Relaxed structures: IrAs3

In IrAs3, one As atom in 24 was replaced by P, Sb or Pb. All runs used one cell of 32 atoms, in which the atoms and the lattice relaxed.

IrAs3 (Im-3), relaxed in r2SCAN+SOC:
{"group": "Im-3", "cell": {"a": 8.514}, "sites": [["As", "24g", 0, 0.145, 0.3478], ["Ir", "8c", 0.25, 0.25, 0.25]]}

IrAs3 (Im-3), relaxed in HSE06:
{"group": "Im-3", "cell": {"a": 8.477}, "sites": [["As", "24g", 0, 0.1451, 0.3488], ["Ir", "8c", 0.25, 0.25, 0.25]]}

P substituting for As in IrAs3 (Im-3), 1 in 24, relaxed in r2SCAN:
32
Lattice="0 0 -8.474 0.0066 -8.5018 0 -8.51 0.0066 0" pbc="T T T"
As -8.504 -5.543 -7.248
As -5.487 -4.243 -7.183
As -3.023 -4.245 -7.195
As -0.001 -2.961 -7.243
Ir -6.372 -6.372 -6.356
Ir -2.14 -6.398 -6.409
Ir -6.383 -2.12 -6.355
Ir -2.127 -2.119 -6.358
As -4.25 -7.214 -5.474
As -4.256 -1.293 -5.468
As -7.278 0.006 -5.53
As -1.236 0 -5.535
As -7.224 -5.486 -4.237
As -1.309 -5.504 -4.237
As -7.224 -3.018 -4.237
As -1.303 -3.031 -4.237
As -4.25 -7.214 -3
As -4.256 -1.293 -3.006
As -7.278 0.006 -2.944
As -1.236 0 -2.939
Ir -6.372 -6.372 -2.118
Ir -2.14 -6.398 -2.065
Ir -6.383 -2.12 -2.119
Ir -2.127 -2.119 -2.116
As -5.487 -4.243 -1.291
As -3.023 -4.245 -1.279
As -8.504 -5.543 -1.226
As -0.001 -2.961 -1.231
As -5.478 -7.252 0
P -2.936 -7.25 0
As -5.533 -1.214 0
As -2.945 -1.162 0

P substituting for As in IrAs3 (Im-3), 1 in 24, relaxed in PBEsol:
32
Lattice="0 0 -8.4406 0.0064 -8.4724 0 -8.4806 0.0064 0" pbc="T T T"
As -8.474 -5.524 -7.212
As -5.476 -4.229 -7.155
As -3.005 -4.23 -7.166
As -0.001 -2.951 -7.207
Ir -2.134 -6.377 -6.385
Ir -6.349 -6.35 -6.331
Ir -6.362 -2.113 -6.331
Ir -2.121 -2.112 -6.333
As -4.236 -7.19 -5.461
As -4.242 -1.289 -5.455
As -7.245 0.006 -5.509
As -1.239 0.001 -5.513
As -7.201 -5.475 -4.22
As -1.306 -5.495 -4.22
As -7.201 -3.001 -4.22
As -1.299 -3.015 -4.22
As -4.236 -7.19 -2.98
As -4.242 -1.289 -2.986
As -7.245 0.006 -2.932
As -1.239 0.001 -2.927
Ir -6.349 -6.35 -2.109
Ir -2.134 -6.377 -2.055
Ir -6.362 -2.113 -2.11
Ir -2.121 -2.112 -2.107
As -5.476 -4.229 -1.286
As -3.005 -4.23 -1.274
As -8.474 -5.524 -1.229
As -0.001 -2.951 -1.234
As -5.453 -7.218 0
P -2.925 -7.214 0
As -5.512 -1.217 0
As -2.935 -1.161 0

P substituting for As in IrAs3 (Im-3), 1 in 24, relaxed in r2SCAN+SOC:
32
Lattice="0 0 -8.4738 0.0066 -8.5015 0 -8.5097 0.0066 0" pbc="T T T"
As -8.503 -5.543 -7.249
As -5.486 -4.243 -7.182
As -3.024 -4.245 -7.195
As -0.001 -2.96 -7.244
Ir -6.372 -6.372 -6.356
Ir -2.14 -6.397 -6.408
Ir -6.383 -2.12 -6.355
Ir -2.128 -2.119 -6.358
As -4.25 -7.212 -5.473
As -4.256 -1.294 -5.467
As -7.278 0.006 -5.531
As -1.235 0 -5.536
As -7.223 -5.485 -4.237
As -1.31 -5.503 -4.237
As -7.223 -3.018 -4.237
As -1.304 -3.032 -4.237
As -4.25 -7.212 -3
As -4.256 -1.294 -3.007
As -7.278 0.006 -2.943
As -1.235 0 -2.938
Ir -6.372 -6.372 -2.118
Ir -2.14 -6.397 -2.066
Ir -6.383 -2.12 -2.119
Ir -2.128 -2.119 -2.116
As -5.486 -4.243 -1.292
As -3.024 -4.245 -1.279
As -8.503 -5.543 -1.225
As -0.001 -2.96 -1.23
As -5.479 -7.253 0
P -2.935 -7.25 0
As -5.533 -1.213 0
As -2.945 -1.161 0

P substituting for As in IrAs3 (Im-3), 1 in 24, relaxed in HSE06:
32
Lattice="0 0 -8.4358 0.0066 -8.4644 0 -8.4719 0.0066 0" pbc="T T T"
As -8.466 -5.511 -7.215
As -5.463 -4.224 -7.158
As -3.009 -4.227 -7.169
As -0.001 -2.955 -7.21
Ir -2.13 -6.369 -6.377
Ir -6.343 -6.344 -6.328
Ir -6.354 -2.111 -6.327
Ir -2.118 -2.11 -6.33
As -7.245 0.006 -5.498
As -1.23 0.001 -5.502
As -4.231 -7.189 -5.45
As -4.237 -1.28 -5.444
As -7.199 -5.462 -4.218
As -1.296 -5.481 -4.218
As -7.199 -3.004 -4.218
As -1.29 -3.018 -4.218
As -4.231 -7.189 -2.986
As -4.237 -1.28 -2.992
As -7.245 0.006 -2.938
As -1.23 0.001 -2.933
Ir -2.13 -6.369 -2.059
Ir -6.343 -6.344 -2.108
Ir -6.354 -2.111 -2.109
Ir -2.118 -2.11 -2.106
As -5.463 -4.224 -1.278
As -3.009 -4.227 -1.267
As -8.466 -5.511 -1.221
As -0.001 -2.955 -1.226
As -5.445 -7.22 0
P -2.935 -7.219 0
As -5.5 -1.21 0
As -2.939 -1.156 0

Sb substituting for As in IrAs3 (Im-3), 1 in 24, relaxed in r2SCAN:
32
Lattice="0 0 -8.585 -0.011 -8.5432 0 -8.5246 -0.011 0" pbc="T T T"
As -0.007 -5.56 -7.334
As -5.506 -4.284 -7.28
As -3.025 -4.279 -7.26
As -8.525 -2.977 -7.342
Ir -6.414 -6.412 -6.433
Ir -2.115 -6.382 -6.379
Ir -2.131 -2.15 -6.429
Ir -6.394 -2.143 -6.439
As -7.296 -8.551 -5.592
As -1.235 -0.002 -5.587
As -4.27 -7.238 -5.528
As -4.261 -1.304 -5.534
As -7.211 -5.505 -4.292
As -1.267 -5.475 -4.292
As -7.213 -3.03 -4.292
As -1.281 -3.011 -4.292
As -4.27 -7.238 -3.057
As -4.261 -1.304 -3.051
As -7.296 -8.551 -2.993
As -1.235 -0.002 -2.998
Ir -6.414 -6.412 -2.152
Ir -2.115 -6.382 -2.206
Ir -2.131 -2.15 -2.156
Ir -6.394 -2.143 -2.146
As -0.007 -5.56 -1.251
As -5.506 -4.284 -1.305
As -3.025 -4.279 -1.325
As -8.525 -2.977 -1.243
As -5.668 -7.328 0
Sb -2.983 -7.329 0
As -2.993 -1.358 0
As -5.592 -1.267 0

Sb substituting for As in IrAs3 (Im-3), 1 in 24, relaxed in PBEsol:
32
Lattice="0 0 -8.5561 -0.0109 -8.5099 0 -8.4918 -0.0109 0" pbc="T T T"
As -0.008 -5.538 -7.303
As -5.493 -4.267 -7.257
As -8.492 -2.965 -7.31
As -3.005 -4.262 -7.238
Ir -6.389 -6.388 -6.411
Ir -2.107 -6.357 -6.355
Ir -6.368 -2.135 -6.417
Ir -2.122 -2.141 -6.407
As -7.26 -8.518 -5.572
As -1.239 -0.002 -5.568
As -4.253 -7.209 -5.517
As -4.244 -1.297 -5.523
As -7.181 -5.49 -4.278
As -1.26 -5.458 -4.278
As -7.183 -3.009 -4.278
As -1.275 -2.989 -4.278
As -7.26 -8.518 -2.984
As -4.253 -7.209 -3.039
As -4.244 -1.297 -3.033
As -1.239 -0.002 -2.988
Ir -2.107 -6.357 -2.201
Ir -6.389 -6.388 -2.145
Ir -6.368 -2.135 -2.139
Ir -2.122 -2.141 -2.149
As -0.008 -5.538 -1.253
As -5.493 -4.267 -1.299
As -3.005 -4.262 -1.318
As -8.492 -2.965 -1.246
As -5.654 -7.293 0
Sb -2.978 -7.298 0
As -2.982 -1.366 0
As -5.57 -1.272 0

Sb substituting for As in IrAs3 (Im-3), 1 in 24, relaxed in r2SCAN+SOC:
32
Lattice="0 0 -8.5845 -0.0112 -8.5435 0 -8.5244 -0.0112 0" pbc="T T T"
As -0.008 -5.561 -7.335
As -5.505 -4.284 -7.279
As -3.026 -4.279 -7.258
As -8.525 -2.977 -7.342
Ir -6.414 -6.413 -6.432
Ir -2.115 -6.382 -6.378
Ir -2.131 -2.151 -6.429
Ir -6.394 -2.144 -6.438
As -7.297 -8.552 -5.592
As -1.235 -0.002 -5.587
As -4.27 -7.237 -5.527
As -4.261 -1.305 -5.533
As -7.211 -5.504 -4.292
As -1.267 -5.475 -4.292
As -7.212 -3.031 -4.292
As -1.282 -3.012 -4.292
As -4.27 -7.237 -3.057
As -4.261 -1.305 -3.051
As -7.297 -8.552 -2.992
As -1.235 -0.002 -2.997
Ir -6.414 -6.413 -2.152
Ir -2.115 -6.382 -2.207
Ir -2.131 -2.151 -2.156
Ir -6.394 -2.144 -2.146
As -5.505 -4.284 -1.306
As -3.026 -4.279 -1.326
As -0.008 -5.561 -1.25
As -8.525 -2.977 -1.243
As -5.669 -7.33 0
Sb -2.983 -7.33 0
As -2.992 -1.357 0
As -5.593 -1.267 0

Sb substituting for As in IrAs3 (Im-3), 1 in 24, relaxed in HSE06:
32
Lattice="0 0 -8.5461 -0.0111 -8.5046 0 -8.4857 -0.0111 0" pbc="T T T"
As -0.008 -5.528 -7.302
As -5.481 -4.265 -7.255
As -8.486 -2.972 -7.308
As -3.01 -4.259 -7.238
Ir -6.384 -6.384 -6.404
Ir -2.105 -6.353 -6.35
Ir -6.365 -2.134 -6.409
Ir -2.121 -2.14 -6.4
As -7.263 -8.513 -5.559
As -1.231 -0.002 -5.555
As -4.25 -7.213 -5.504
As -4.241 -1.289 -5.509
As -7.186 -5.48 -4.273
As -1.253 -5.449 -4.273
As -7.187 -3.015 -4.273
As -1.268 -2.997 -4.273
As -7.263 -8.513 -2.987
As -4.25 -7.213 -3.043
As -4.241 -1.289 -3.037
As -1.231 -0.002 -2.991
Ir -2.105 -6.353 -2.196
Ir -6.384 -6.384 -2.143
Ir -6.365 -2.134 -2.137
Ir -2.121 -2.14 -2.146
As -5.481 -4.265 -1.291
As -3.01 -4.259 -1.308
As -0.008 -5.528 -1.244
As -8.486 -2.972 -1.238
As -5.639 -7.296 0
Sb -2.975 -7.295 0
As -2.986 -1.353 0
As -5.558 -1.263 0

Pb substituting for As in IrAs3 (Im-3), 1 in 24, relaxed in r2SCAN:
32
Lattice="0 0 -8.6197 -0.0161 -8.5438 0 -8.5327 -0.016 0" pbc="T T T"
As -0.02 -5.553 -7.356
As -8.537 -2.986 -7.373
As -5.513 -4.293 -7.315
As -3.029 -4.296 -7.287
Ir -6.436 -6.416 -6.457
Ir -2.137 -2.165 -6.453
Ir -6.4 -2.148 -6.464
Ir -2.105 -6.353 -6.342
As -7.314 -8.556 -5.606
As -1.258 -8.542 -5.599
As -4.277 -7.246 -5.553
As -4.265 -1.301 -5.557
As -7.198 -5.495 -4.31
As -1.212 -5.447 -4.31
As -7.205 -3.028 -4.31
As -1.251 -2.997 -4.31
As -4.277 -7.246 -3.067
As -4.265 -1.301 -3.063
As -7.314 -8.556 -3.013
As -1.258 -8.542 -3.021
Ir -2.105 -6.353 -2.277
Ir -6.436 -6.416 -2.163
Ir -2.137 -2.165 -2.166
Ir -6.4 -2.148 -2.156
As -0.02 -5.553 -1.263
As -5.513 -4.293 -1.305
As -3.029 -4.296 -1.333
As -8.537 -2.986 -1.246
As -5.735 -7.346 0
Pb -2.98 -7.34 0
As -3.03 -1.413 0
As -5.619 -1.269 0

Pb substituting for As in IrAs3 (Im-3), 1 in 24, relaxed in PBEsol:
32
Lattice="0 0 -8.5916 -0.0163 -8.509 0 -8.4975 -0.0162 0" pbc="T T T"
As -0.021 -5.531 -7.327
As -5.498 -4.275 -7.292
As -3.008 -4.278 -7.267
As -8.501 -2.974 -7.342
Ir -6.408 -6.39 -6.436
Ir -2.127 -2.154 -6.432
Ir -6.373 -2.139 -6.443
Ir -2.097 -6.328 -6.322
As -7.277 -8.522 -5.588
As -1.263 -8.509 -5.581
As -4.259 -7.214 -5.542
As -4.246 -1.293 -5.546
As -7.164 -5.48 -4.296
As -1.206 -5.43 -4.296
As -7.174 -3.006 -4.296
As -1.247 -2.973 -4.296
As -7.277 -8.522 -3.004
As -1.263 -8.509 -3.011
As -4.259 -7.214 -3.049
As -4.246 -1.293 -3.046
Ir -2.097 -6.328 -2.27
Ir -6.408 -6.39 -2.156
Ir -2.127 -2.154 -2.16
Ir -6.373 -2.139 -2.148
As -0.021 -5.531 -1.265
As -5.498 -4.275 -1.299
As -3.008 -4.278 -1.324
As -8.501 -2.974 -1.249
As -5.715 -7.309 0
Pb -2.975 -7.312 0
As -3.019 -1.421 0
As -5.597 -1.275 0

Pb substituting for As in IrAs3 (Im-3), 1 in 24, relaxed in r2SCAN+SOC:
32
Lattice="0 0 -8.6156 -0.0152 -8.5452 0 -8.5338 -0.0151 0" pbc="T T T"
As -0.02 -5.553 -7.353
As -8.537 -2.984 -7.37
As -5.513 -4.292 -7.311
As -3.029 -4.295 -7.283
Ir -6.436 -6.417 -6.455
Ir -2.136 -2.164 -6.45
Ir -6.4 -2.148 -6.46
Ir -2.106 -6.354 -6.341
As -7.314 -8.557 -5.605
As -1.257 -8.544 -5.597
As -4.264 -1.304 -5.554
As -4.278 -7.247 -5.549
As -7.199 -5.496 -4.308
As -1.215 -5.451 -4.308
As -7.208 -3.028 -4.308
As -1.255 -2.999 -4.308
As -4.278 -7.247 -3.067
As -4.264 -1.304 -3.062
As -7.314 -8.557 -3.011
As -1.257 -8.544 -3.019
Ir -2.106 -6.354 -2.275
Ir -6.436 -6.417 -2.161
Ir -2.136 -2.164 -2.165
Ir -6.4 -2.148 -2.155
As -0.02 -5.553 -1.262
As -5.513 -4.292 -1.305
As -3.029 -4.295 -1.332
As -8.537 -2.984 -1.246
As -5.74 -7.347 0
Pb -2.982 -7.342 0
As -3.022 -1.408 0
As -5.615 -1.269 0

Pb substituting for As in IrAs3 (Im-3), 1 in 24, relaxed in HSE06:
32
Lattice="0 0 -8.5827 -0.0146 -8.5001 0 -8.4951 -0.0146 0" pbc="T T T"
As -0.022 -5.519 -7.325
As -5.49 -4.27 -7.293
As -3.016 -4.274 -7.268
As -8.497 -2.977 -7.342
Ir -6.408 -6.382 -6.429
Ir -2.126 -2.153 -6.425
Ir -6.37 -2.135 -6.436
Ir -2.099 -6.322 -6.315
As -7.28 -8.511 -5.575
As -1.253 -8.499 -5.565
As -4.26 -7.215 -5.527
As -4.245 -1.287 -5.532
As -7.169 -5.466 -4.291
As -1.195 -5.418 -4.291
As -7.179 -3.007 -4.291
As -1.236 -2.98 -4.291
As -4.26 -7.215 -3.055
As -4.245 -1.287 -3.051
As -7.28 -8.511 -3.008
As -1.253 -8.499 -3.018
Ir -2.099 -6.322 -2.267
Ir -6.408 -6.382 -2.153
Ir -2.126 -2.153 -2.157
Ir -6.37 -2.135 -2.146
As -0.022 -5.519 -1.258
As -5.49 -4.27 -1.29
As -3.016 -4.274 -1.314
As -8.497 -2.977 -1.241
As -5.702 -7.302 0
Pb -2.975 -7.298 0
As -3.017 -1.409 0
As -5.577 -1.263 0
